Sc2AlInO6 (P21/c)

This crystal was derived from ScAlO3 (Pnma) by replacing 50% of the Al by In in an ordered pattern.

Structure relaxed by HSE06 in a DFT program. Relaxed separately: r2SCAN and the machine-learned potential SevenNet-0+D3(BJ).

Computing times, on virtual CPUs of a shared Intel Xeon server
Method | k-points | One run
HSE06 | 3×2×3 | 2.9 min on 1 CPU
r2SCAN | 4×3×5 | 3.2 min on 1 CPU
r2SCAN+D3(BJ) | 4×3×5 | 94 s on 1 CPU
DD-PBE0 | 3×2×3 | 2.6 min on 1 CPU
SevenNet-0+D3(BJ) | n/a | under 1 s on 1 CPU
One run is the wall time to compute the 20-atom cell from scratch, at fixed geometry with those k-points, plus any analysis of its bands, orbitals and charges, which differs between methods. One run of DD-PBE0 leaves out the run for its permittivity. Semilocal runs correct the energies, forces and stresses of HSE06 for a coarse k-mesh, and a single run's time leaves them out.

The HSE06 k-mesh is coarse, which can put its gap about 0.05 eV off.

Property | HSE06 | r2SCAN | SevenNet-0+D3(BJ)
Band gap (eV) | 6.00 | 4.99 | n/a
Formation energy (eV/atom) | −2.965 | −3.128 | −2.960
Volume per atom (Å³) | 10.53 | 10.56 | 10.66
Bulk modulus (GPa) | n/a | n/a | 176
Harmonic-mean electron mass (m_e) | n/a | 0.677 | n/a
Harmonic-mean hole mass (m_e) | n/a | 2.49 | n/a

In HSE06 the gap is indirect.

At 0 K, HSE06 finds no imaginary vibration at the zone centre.

The crystal is monoclinic (P21/c). Its primitive cell in POSCAR format:
Sc2AlInO6
1.0
5.3659 0 0
0 7.7419 0.0727
0 0.0497 5.0702
O In Al Sc
12 2 2 4
Direct
0.4264 0.2328 0.6498
0.5736 0.7672 0.3502
0.0736 0.7328 0.1498
0.9264 0.2672 0.8502
0.1787 0.5734 0.7069
0.8213 0.4266 0.2931
0.2928 0.4166 0.1708
0.7072 0.5834 0.8292
0.6787 0.9266 0.7931
0.3213 0.0734 0.2069
0.7928 0.0834 0.3292
0.2072 0.9166 0.6708
0 0 0
0.5 0.5 0.5
0.5 0 0.5
0 0.5 0
0.0625 0.2512 0.4724
0.9375 0.7488 0.5276
0.4375 0.7512 0.9724
0.5625 0.2488 0.0276

Sc has 6 O at 2.06 to 2.39 Å; Al has 6 O at 1.85 to 2.01 Å; In has 6 O at 2.10 to 2.23 Å.